Relaxed structures: FeCo2Pt5

The Fe and Co atoms of FeCo2Pt5 were arranged in different patterns on the sites that they share. All patterns used one cell of 16 atoms with 6 of these sites, and the atoms and the lattice relaxed.

FeCo2Pt5 (Cmmm), spin-polarized, relaxed in r2SCAN:
{"group": "Cmmm", "cell": {"a": 7.676, "b": 7.692, "c": 3.83}, "sites": [["Co", "4j", 0, 0.2509, 0.5], ["Fe", "2a", 0, 0, 0], ["Pt", "2b", 0, 0.5, 0], ["Pt", "4e", 0.25, 0.25, 0], ["Pt", "4h", 0.2362, 0, 0.5]]}

FeCo2Pt5 (Cm), spin-polarized, relaxed in PBEsol:
{"group": "Cm", "cell": {"a": 10.745, "b": 7.568, "c": 7.56, "beta": 134.7}, "sites": [["Co", "2a", 0.0047, 0, 0.5024], ["Co", "2a", 0.2444, 0, 0.4945], ["Co", "2a", 0.2472, 0, 0.9963], ["Co", "2a", 0.2514, 0.5, 0.0019], ["Fe", "2a", 0.0064, 0, 0.0103], ["Fe", "2a", 0.248, 0.5, 0.496], ["Pt", "2a", 0.4996, 0, 0.5011], ["Pt", "2a", 0.4997, 0, 0.9986], ["Pt", "4b", 0.2495, 0.2503, 0.7494], ["Pt", "4b", 0.2511, 0.251, 0.2509], ["Pt", "4b", 0.499, 0.2618, 0.2492], ["Pt", "4b", 0.4998, 0.2641, 0.7499]]}

FeCo2Pt5 (Imma), spin-polarized, relaxed in PBEsol:
{"group": "Imma", "cell": {"a": 7.563, "b": 7.579, "c": 7.628}, "sites": [["Co", "4d", 0.25, 0.25, 0.75], ["Co", "4e", 0, 0.25, 0.5039], ["Fe", "4e", 0, 0.25, 0.9953], ["Pt", "4c", 0.25, 0.25, 0.25], ["Pt", "8f", 0.2494, 0, 0.5], ["Pt", "8h", 0, 0.0122, 0.7491]]}

FeCo2Pt5 (Amm2), spin-polarized, relaxed in r2SCAN:
{"group": "Amm2", "cell": {"a": 3.815, "b": 7.694, "c": 7.689}, "sites": [["Co", "2a", 0, 0, 0.0024], ["Co", "2b", 0.5, 0, 0.2455], ["Fe", "2b", 0.5, 0, 0.7506], ["Pt", "2a", 0, 0, 0.5009], ["Pt", "4d", 0, 0.2496, 0.2504], ["Pt", "4e", 0.5, 0.2366, 0.9999]]}

FeCo2Pt5 (Amm2), spin-polarized, relaxed in PBEsol:
{"group": "Amm2", "cell": {"a": 3.778, "b": 7.58, "c": 7.637}, "sites": [["Co", "2a", 0, 0, 0.0073], ["Co", "2b", 0.5, 0, 0.2438], ["Fe", "2b", 0.5, 0, 0.7512], ["Pt", "2a", 0, 0, 0.4996], ["Pt", "4d", 0, 0.25, 0.75], ["Pt", "4e", 0.5, 0.2372, 0.999]]}
